Computed properties of Pt6Cu5As (Immm)

The starting structure is a calculated one from the Alexandria database (agm006069279).

Method
r2SCAN: meta-GGA DFT (our DFT code), gave the structure
HSE06: hybrid DFT (our DFT code), at the r2SCAN geometry
PBEsol: plane-wave DFT (our DFT code), relaxed for itself
SevenNet-0: machine-learned potential, relaxed for itself

Computing times, on virtual CPUs of a shared AMD EPYC server
Method | k-points | One run
r2SCAN (our DFT code) | 8×8×8 | 1.8 min on 2 CPUs
r2SCAN (VASP) | 8×8×8 | not given
PBEsol (our DFT code) | 8×8×8 | 1.8 min on 1 CPU
HSE06 (our DFT code) | 8×8×8 | 94 s on 16 CPUs
SevenNet-0 | n/a | under 1 s on 1 CPU
One run is the wall time to compute the 12-atom cell from scratch, at fixed geometry with those k-points, plus any analysis of its bands, orbitals and charges, which differs between methods.

HSE06 tends to make a metal's bands too wide and its moments too large, so a GGA is often nearer to measurement. The density of states is a broadened average over interpolated bands, and can be 20% or more from the value at the Fermi level itself.

Structure
The crystal is orthorhombic (Immm). Its primitive cell in extended XYZ format, in Å:
12
Lattice="-3.986 0 0 0 7.0044 0 1.993 -3.5022 -5.9127" pbc="T T T"
Cu -1.993 0 0
Cu -1.993 3.502 -4.019
Cu 0 0 -1.894
Cu 0 3.502 -2.195
Cu -1.993 0 -3.718
As -1.993 3.502 0
Pt 0 1.845 0
Pt 0 5.16 0
Pt -1.993 5.179 -1.952
Pt 0 -1.677 -3.961
Pt -1.993 1.825 -1.952
Pt 0 1.677 -3.961

Properties
Formation energy (eV/atom): r2SCAN gives −0.197, PBEsol gives −0.175, SevenNet-0 gives −0.215
Volume per atom (Å³): r2SCAN gives 13.76, PBEsol gives 13.54, SevenNet-0 gives 14.11
Bulk modulus (GPa): PBEsol gives 219, SevenNet-0 gives 182
Density of states within 0.4 eV of E_F (states/eV per atom): r2SCAN gives 0.44, HSE06 gives 0.30, PBEsol gives 0.48
Shear modulus (GPa): PBEsol gives 66, SevenNet-0 gives 38
Debye temperature from elasticity (K): PBEsol gives 287, SevenNet-0 gives 221
Highest phonon at Γ (cm⁻¹): PBEsol gives 233, SevenNet-0 gives 215

It has no band gap in r2SCAN, and the states at the Fermi level are mainly Pt d and Cu d. It has none in HSE06 either.

Stability
At 0 K, PBEsol finds no imaginary vibration at the zone centre.